Computed properties of Sr2IrNi (R3m)

The starting structure is a calculated one from the Open Quantum Materials Database.

r2SCAN: meta-GGA DFT (VASP), gave the structure
HSE06: hybrid DFT (VASP), at the r2SCAN geometry
PBEsol: plane-wave DFT (Quantum ESPRESSO), relaxed for itself
PET-OMat-S: machine-learned potential, relaxed for itself

Computing times, on virtual CPUs of a shared Intel Xeon server
Method | k-points | One run
r2SCAN (VASP) | 10×10×10 | not given
r2SCAN (GPAW) | 10×10×10 | 12 min on 8 CPUs
PBEsol (Quantum ESPRESSO) | 10×10×10 | not given
revTPSS (VASP) | 10×10×10 | not given
HSE06 (VASP) | 8×8×8 | not given
PET-OMat-S | n/a | under 1 s on 1 CPU
One run is the wall time to compute the 4-atom cell from scratch, at fixed geometry with those k-points, plus any analysis of its bands, orbitals and charges, which differs between methods. HSE06 (VASP) takes its exact exchange from every second k-point along each axis.

The properties listed below are for a state with no moment on Ni. The Fermi velocity is from interpolated bands, which at times puts it 10 to 20% too low. HSE06 tends to make a metal's bands too wide and its moments too large, so a GGA is often nearer to measurement. The density of states is a broadened average over interpolated bands, and can be 20% or more from the value at the Fermi level itself.

The crystal is trigonal (R3m). Its primitive cell in JSON:
{"lattice_angstrom": [[-4.1827, 0.0, 0.0], [2.0914, -3.6224, 0.0], [2.0914, 1.2075, 8.1213]], "species": ["Ni", "Sr", "Sr", "Ir"], "fractional": [[0.1694, 0.5847, 0.754], [0.9987, 0.9993, 0.998], [0.6729, 0.8365, 0.5094], [0.5023, 0.2511, 0.7534]]}

At 0 K, PET-OMat-S finds almost no stiffness against one strain.

Formation energy (eV/atom): r2SCAN gives −0.225, PBEsol gives −0.150, PET-OMat-S gives −0.221
Volume per atom (Å³): r2SCAN gives 30.76, PBEsol gives 29.62, PET-OMat-S gives 31.30
Density of states at E_F (states/eV per atom): r2SCAN gives 1.26, HSE06 gives 0.55, PBEsol gives 1.25
Mean Fermi velocity (10⁵ m/s): r2SCAN gives 2.3, HSE06 gives 5.5, PBEsol gives 2.1

It has no band gap in r2SCAN, and the states at the Fermi level are mainly Ni d and Ir d. It has none in HSE06 either.